Relaxed structures: Nb4B2SnAs

Films of Nb4B2SnAs with (11-20) faces were cut to different thicknesses. Each has the bulk's composition, and bare surfaces. Indices refer to the conventional cell of the ordered crystal (P-6m2). The in-plane lattice was held at the bulk's, and all atoms relaxed.

Nb4B2SnAs (P-6m2), relaxed in PBEsol:
{"group": "P-6m2", "cell": {"a": 3.313, "c": 12.893}, "sites": [["As", "1b", 0, 0, 0.5], ["B", "2h", "1/3", "2/3", 0.2649], ["Nb", "2g", 0, 0, 0.1731], ["Nb", "2i", "2/3", "1/3", 0.3607], ["Sn", "1e", "2/3", "1/3", 0]]}

The (11-20) surface of Nb4B2SnAs (P-6m2), 5.0 Å film, relaxed in r2SCAN:
24
Lattice="12.9311 0 0 0 5.7977 0 0 0 16.314" pbc="T T F"
As 6.466 1.144 6.218
Sn 0 2.648 6.592
Nb 4.608 2.935 6.577
Nb 8.324 2.935 6.577
B 3.484 4.846 6.567
B 9.447 4.846 6.567
Nb 2.387 0.92 6.676
Nb 10.544 0.92 6.676
Nb 4.79 0.045 8.157
Nb 8.142 0.045 8.157
B 3.544 1.973 8.157
B 9.387 1.973 8.157
As 6.466 3.805 8.157
Nb 2.258 3.885 8.157
Nb 10.673 3.885 8.157
Sn 0 5.775 8.157
Nb 2.387 0.92 9.638
Nb 10.544 0.92 9.638
Sn 0 2.648 9.722
Nb 4.608 2.935 9.737
Nb 8.324 2.935 9.737
B 3.484 4.846 9.747
B 9.447 4.846 9.747
As 6.466 1.144 10.096

The (11-20) surface of Nb4B2SnAs (P-6m2), 5.0 Å film, relaxed in PBEsol:
24
Lattice="12.8941 0 0 0 5.7385 0 0 0 16.314" pbc="T T F"
As 6.447 1.083 6.248
Sn 0 2.686 6.63
Nb 4.625 2.917 6.574
Nb 8.269 2.917 6.574
B 3.498 4.808 6.565
B 9.396 4.808 6.565
Nb 2.344 0.908 6.753
Nb 10.55 0.908 6.753
Nb 4.795 0.04 8.157
Nb 8.099 0.04 8.157
B 3.586 1.954 8.157
B 9.308 1.954 8.157
Nb 2.294 3.827 8.157
As 6.447 3.752 8.157
Nb 10.6 3.827 8.157
Sn 0 5.66 8.157
Nb 2.344 0.908 9.561
Nb 10.55 0.908 9.561
Sn 0 2.686 9.684
Nb 4.625 2.917 9.74
Nb 8.269 2.917 9.74
B 3.498 4.808 9.749
B 9.396 4.808 9.749
As 6.447 1.083 10.065

The (11-20) surface of Nb4B2SnAs (P-6m2), 6.6 Å film, relaxed in r2SCAN:
32
Lattice="12.9311 0 0 0 5.7977 0 0 0 17.9709" pbc="T T F"
As 6.466 1.163 6.207
Sn 0 2.651 6.429
Nb 2.332 0.939 6.618
Nb 10.599 0.939 6.618
Nb 4.597 2.93 6.626
Nb 8.334 2.93 6.626
B 3.416 4.817 6.559
B 9.515 4.817 6.559
Sn 0 5.776 7.967
Nb 4.709 0.036 8.107
Nb 8.222 0.036 8.107
As 6.466 3.849 8.119
Nb 2.22 3.866 8.149
Nb 10.711 3.866 8.149
B 3.45 1.952 8.212
B 9.481 1.952 8.212
Nb 2.22 0.967 9.822
Nb 10.711 0.967 9.822
B 3.45 4.851 9.759
B 9.481 4.851 9.759
As 6.466 0.95 9.851
Nb 4.709 2.935 9.864
Nb 8.222 2.935 9.864
Sn 0 2.877 10.004
Nb 4.597 0.032 11.345
Nb 8.334 0.032 11.345
B 3.416 1.918 11.412
B 9.515 1.918 11.412
Nb 2.332 3.837 11.353
Nb 10.599 3.837 11.353
Sn 0 5.549 11.542
As 6.466 4.062 11.764

The (11-20) surface of Nb4B2SnAs (P-6m2), 6.6 Å film, relaxed in PBEsol:
32
Lattice="12.8941 0 0 0 5.7385 0 0 0 17.9709" pbc="T T F"
As 6.447 1.128 6.288
Sn 0 2.665 6.503
Nb 2.309 0.939 6.644
Nb 10.585 0.939 6.644
Nb 4.58 2.893 6.637
Nb 8.314 2.893 6.637
B 3.404 4.772 6.568
B 9.49 4.772 6.568
Sn 0 5.704 7.989
Nb 4.697 0.03 8.118
Nb 8.197 0.03 8.118
As 6.447 3.801 8.119
B 3.446 1.93 8.215
B 9.449 1.93 8.215
Nb 2.22 3.828 8.167
Nb 10.674 3.828 8.167
Nb 2.22 0.959 9.804
Nb 10.674 0.959 9.804
B 3.446 4.799 9.756
B 9.449 4.799 9.756
As 6.447 0.931 9.851
Nb 4.697 2.9 9.853
Nb 8.197 2.9 9.853
Sn 0 2.835 9.982
Nb 4.58 0.024 11.334
Nb 8.314 0.024 11.334
Nb 2.309 3.808 11.327
Nb 10.585 3.808 11.327
B 3.404 1.903 11.403
B 9.49 1.903 11.403
Sn 0 5.535 11.468
As 6.447 3.997 11.683

The (11-20) surface of Nb4B2SnAs (P-6m2), 8.3 Å film, relaxed in r2SCAN:
40
Lattice="12.9311 0 0 0 5.7977 0 0 0 19.6279" pbc="T T F"
As 6.466 1.162 6.189
Sn 0 2.695 6.435
Nb 2.322 0.942 6.639
Nb 10.609 0.942 6.639
Nb 4.574 2.911 6.605
Nb 8.357 2.911 6.605
B 3.417 4.822 6.556
B 9.514 4.822 6.556
Sn 0 5.792 8.013
Nb 4.72 0.035 8.061
Nb 8.211 0.035 8.061
Nb 2.227 3.861 8.135
As 6.466 3.857 8.059
Nb 10.704 3.861 8.135
B 3.456 1.944 8.2
B 9.476 1.944 8.2
Nb 2.297 0.943 9.814
Nb 10.634 0.943 9.814
As 6.466 0.961 9.814
Sn 0 2.825 9.814
Nb 4.677 2.925 9.814
Nb 8.254 2.925 9.814
B 3.468 4.851 9.814
B 9.463 4.851 9.814
B 3.456 1.944 11.428
B 9.476 1.944 11.428
Nb 2.227 3.861 11.493
Nb 10.704 3.861 11.493
Nb 4.72 0.035 11.567
Nb 8.211 0.035 11.567
As 6.466 3.857 11.568
Sn 0 5.792 11.615
Nb 2.322 0.942 12.989
Nb 10.609 0.942 12.989
Nb 4.574 2.911 13.023
Nb 8.357 2.911 13.023
B 3.417 4.822 13.072
B 9.514 4.822 13.072
Sn 0 2.695 13.193
As 6.466 1.162 13.439

The (11-20) surface of Nb4B2SnAs (P-6m2), 8.3 Å film, relaxed in PBEsol:
40
Lattice="12.8941 0 0 0 5.7385 0 0 0 19.6279" pbc="T T F"
As 6.447 1.135 6.272
Sn 0 2.701 6.491
Nb 4.559 2.88 6.624
Nb 8.335 2.88 6.624
B 3.402 4.779 6.577
B 9.492 4.779 6.577
Nb 2.296 0.937 6.669
Nb 10.598 0.937 6.669
Sn 0 5.725 8.04
Nb 4.707 0.027 8.089
Nb 8.187 0.027 8.089
As 6.447 3.805 8.07
B 3.447 1.922 8.208
B 9.447 1.922 8.208
Nb 2.223 3.825 8.163
Nb 10.671 3.825 8.163
Nb 2.285 0.935 9.814
As 6.447 0.943 9.814
Nb 10.609 0.935 9.814
Sn 0 2.8 9.814
Nb 4.668 2.89 9.814
Nb 8.226 2.89 9.814
B 3.463 4.8 9.814
B 9.431 4.8 9.814
B 3.447 1.922 11.42
B 9.447 1.922 11.42
Nb 4.707 0.027 11.539
Nb 8.187 0.027 11.539
Nb 2.223 3.825 11.465
Nb 10.671 3.825 11.465
As 6.447 3.805 11.558
Sn 0 5.725 11.588
Nb 2.296 0.937 12.959
Nb 10.598 0.937 12.959
Nb 4.559 2.88 13.004
Nb 8.335 2.88 13.004
Sn 0 2.701 13.137
B 3.402 4.779 13.051
B 9.492 4.779 13.051
As 6.447 1.135 13.356
